Computed properties of HfVNbS6 (P3m1)

HfVNbS6 was derived from HfZrNbS6 (P3m1; itself made from HfS2 by substitution) by replacing Zr by V.

VASP relaxed the cell in PBE+D3(BJ), with PBE PAW potentials (S, V_sv, Nb_sv, Hf_pv), a 500 eV cutoff, Gaussian smearing of 0.1 eV.

Computing times, on virtual CPUs of a shared server
Method | k-points | One run
PBE+D3(BJ) (VASP) | 10×10×2 | 6.4 min on 4 CPUs
One run is the wall time to compute the 9-atom cell from scratch, at fixed geometry with those k-points, plus any analysis of its bands, orbitals and charges, which differs between methods.

The density of states is a broadened average over interpolated bands, and can be 20% or more from the value at the Fermi level itself. The formation energy's elemental references include the S8 molecule. The spins were started parallel, and another order may lie lower.

{"space_group": "P3m1 (No. 156)", "abc_angstrom": [3.393, 3.393, 16.892], "angles": [90, 90, 120], "sites": [["S", "1c", 0.6667, 0.3333, 0.2507], ["S", "1b", 0.3333, 0.6667, 0.095], ["S", "1c", 0.6667, 0.3333, 0.5721], ["S", "1b", 0.3333, 0.6667, 0.4121], ["S", "1c", 0.6667, 0.3333, 0.915], ["S", "1b", 0.3333, 0.6667, 0.755], ["V", "1a", 0, 0, 0.3315], ["Nb", "1a", 0, 0, 0.0051], ["Hf", "1a", 0, 0, 0.6635]]}

Method | Formation energy (eV/atom) | Spin moment per atom (μB) | Volume per atom (Å³) | Density of states at E_F (states/eV per atom)
PBE+D3(BJ) | −1.215 | 0.12 | 18.72 | 0.38

It has no band gap in PBE+D3(BJ), and the states at the Fermi level are mainly V d and Nb d.